Crystal record: Cs2RhClBr5 (I4mm)

This crystal was modelled from Cs2IrClBr5 (I4mm) by replacing Ir by Rh.

We optimised the atoms and lattice with plane-wave PBEsol in our DFT code, keeping the symmetry. For comparison we relaxed it with the machine-learned potential PET-OMat-S and r2SCAN (our DFT code).

Computing times, on virtual CPUs of a shared AMD EPYC server
Method | k-points | One run
PBEsol (our DFT code) | 6×6×6 | 85 s on 1 CPU
r2SCAN (our DFT code) | 6×6×6 | 93 s on 1 CPU
OFR2 (VASP) | 6×6×6 | not given
HSE06 (our DFT code) | 6×6×6 | 74 s on 16 CPUs
HSE12s (our DFT code) | 6×6×6 | 74 s on 16 CPUs
PET-OMat-S | n/a | under 1 s on 1 CPU
PBEsol+DMFT (w2dynamics) | 6×6×6 | not given
One run is the wall time to compute the 9-atom cell from scratch, at fixed geometry with those k-points, plus any analysis of its bands, orbitals and charges, which differs between methods. DMFT's k-points and times are for primitive cells, which can have fewer atoms, and one run covers its bands and all the iterations of its loop.

PBEsol often misses the gap of magnetic compounds like this one. The formation energy's elemental references include the Br2 molecule. Bulk Cs2RhClBr5 was computed with parallel spins. At its relaxed geometry under PBEsol, the lower of two antiparallel starts ends about 15 meV per magnetic atom higher, and no other order was tried.

data_Cs2RhClBr5
_symmetry_space_group_name_H-M 'I4mm'
_symmetry_Int_Tables_number 107
_cell_length_a 7.264
_cell_length_b 7.264
_cell_length_c 10.781
_cell_angle_alpha 90
_cell_angle_beta 90
_cell_angle_gamma 90
loop_
_atom_site_label
_atom_site_fract_x
_atom_site_fract_y
_atom_site_fract_z
Cl1 0 0 0.4667
Br1 0 0 0.0217
Br2 0.2399 0.2399 0.2504
Cs1 0 0.5 0.5
Rh1 0 0 0.2502

Property | Method and value
Formation energy (eV/atom) | PBEsol gives −1.200, PET-OMat-S gives −1.214, r2SCAN gives −1.348
Spin moment per atom (μB) | PBEsol gives 0.11, r2SCAN gives 0.11
Volume per atom (Å³) | PBEsol gives 31.60, PET-OMat-S gives 35.89, r2SCAN gives 33.60
Bulk modulus (GPa) | PBEsol gives 12, PET-OMat-S gives 9, r2SCAN gives 12

It has no band gap in PBEsol, and the states at the Fermi level are mainly Br p and Rh d. Dynamical mean-field theory (PBEsol+DMFT in w2dynamics; U = 4.5 eV and J = 0.67 eV on Rh d; a static U of 3 eV on Br p and 4 eV on Cl p) describes the paramagnet at 600 K. Such results depend on U and J, and some true Mott insulators stay metals. The paramagnet is a bad metal, in which d electrons of Rh scatter too strongly to form quasiparticles, so it has no mass enhancement. It has no large unscreened d moment.

At 0 K, PBEsol finds no imaginary vibration at the zone centre.